Crystal record: C2H7N3S2 (P-1)

C2H7N3S2 was modelled from C2H7N3O2 (P-1) by replacing O by S.

We optimised the atoms and lattice with plane-wave r2SCAN+D3(BJ), keeping the symmetry. For comparison we relaxed it with the hybrid HSE06+D3(BJ).

Computing times, on virtual CPUs of a shared AMD EPYC server
Method | k-points | One run
r2SCAN+D3(BJ) | 8×6×4 | 3.6 min on 1 CPU
r2SCAN | 8×6×4 | 2.4 min on 1 CPU
DD-r2SCANH | 3×2×2 | 1.7 min on 1 CPU
HSE06+D3(BJ) | 4×3×2 | 97 s on 1 CPU
One run is the wall time to compute the 28-atom cell from scratch, at fixed geometry with those k-points, plus any analysis of its bands, orbitals and charges, which differs between methods. One run of DD-r2SCANH leaves out the run for its permittivity. Semilocal runs correct the energies, forces and stresses of HSE06+D3(BJ) for a coarse k-mesh, and a single run's time leaves them out.

An atom moved by 1.1 Å as the cell relaxed, so its bonds may not be those that it was built with. The formation energy's elemental references include diamond-cubic C and the S8 molecule. HSE06+D3(BJ): In tests on layered crystals, this functional made a layer's own lattice about 1% too small, and put the layers about 3% too close. The HSE06+D3(BJ) k-mesh is coarse, which can put its gap about 0.05 eV off.

Method | Band gap (eV) | Formation energy (eV/atom) | Volume per atom (Å³)
r2SCAN+D3(BJ) | 1.66 | −0.030 | 9.63
HSE06+D3(BJ) | 2.58 | −0.033 | 9.72

In r2SCAN+D3(BJ) the gap is nearly direct; the valence edge is mainly S p; the conduction edge is mainly N p and S p. The hybrid DD-r2SCANH in a DFT program disagrees on the band gap, giving 3.32 eV. The machine-learned potential MACE-MPA-0+D3(BJ) has no result, as it relaxes the crystal to another structure.

At 0 K, rVV10 in a DFT program finds no imaginary vibration at the zone centre.

Triclinic, P-1 (No. 2), with a = 4.596 Å, b = 6.964 Å, c = 8.661 Å, α = 79.7°, β = 85.7°, γ = 82.0°
H 2i (0.473, 0.606, 0.326), 2i (0.211, 0.482, 0.446), 2i (0.332, 0.191, 0.303), 2i (0.617, 0.240, 0.410), 2i (0.830, 0.405, 0.158), 2i (0.801, 0.166, 0.168), 2i (0.562, 0.330, 0.066)
C 2i (0.322, 0.496, 0.329), 2i (0.482, 0.297, 0.310)
N 2i (0.027, 0.260, 0.787), 2i (0.110, 0.566, 0.210), 2i (0.681, 0.304, 0.166)
S 2i (0.270, 0.161, 0.929), 2i (0.018, 0.879, 0.349)